Hexagonal K2CdZnBi2 from first principles

This crystal was modelled from K2HgZnAs2 (P-6m2; itself made from KHgAs by substitution) by replacing Hg by Cd, then replacing As by Bi.

Our DFT code relaxed the cell in PBEsol, with our DFT code's soft PAW datasets, plane waves to 420 eV, Gaussian smearing of 0.02 eV. A copy was also relaxed with the machine-learned potential PET-MAD-S 1.6, r2SCAN (our DFT code) and rVV10 (VASP).

Computing times, on virtual CPUs of a shared Intel Xeon (Granite Rapids) server
Method | k-points | One run
PBEsol (our DFT code) | 7×7×3 | 51 s on 1 CPU
rVV10 (VASP) | 7×7×3 | not given
r2SCAN (our DFT code) | 7×7×3 | 1.7 min on 1 CPU
r2SCAN0 (VASP) | 4×4×2 | not given
PET-MAD-S 1.6 | n/a | under 1 s on 1 CPU
One run is the wall time to compute the 6-atom cell from scratch, at fixed geometry with those k-points, plus any analysis of its bands, orbitals and charges, which differs between methods.

A review of the runs doubts the band gap from r2SCAN0 (VASP), as the step to a band edge, which was taken from another method's bands, may not hold here. A review of the runs doubts the band gap from r2SCAN0 (VASP), as the run may have ended in a false, metastable or unconverged electronic or spin state.

The crystal is hexagonal (P-6m2). Its primitive cell in POSCAR format:
K2CdZnBi2
1.0
4.8044 0 0
-2.4022 4.1607 0
0 0 10.4253
K Zn Bi Cd
2 1 2 1
Direct
0 0 0.2545
0 0 0.7455
0.3333 0.6667 0.5
0.6667 0.3333 0.5
0.3333 0.6667 0
0.6667 0.3333 0

Property | PBEsol | PET-MAD-S 1.6 | r2SCAN | rVV10
Formation energy (eV/atom) | −0.249 | −0.387 | −0.374 | n/a
Volume per atom (Å³) | 34.73 | 34.70 | 35.61 | 36.14
Bulk modulus (GPa) | 21 | 22 | 21 | n/a
Highest TO phonon at Γ (cm⁻¹) | 162 | 159 | 152 | n/a

It has no band gap in PBEsol.

At 0 K, PBEsol finds it unstable, with imaginary vibration at the zone centre (down to 29i cm⁻¹).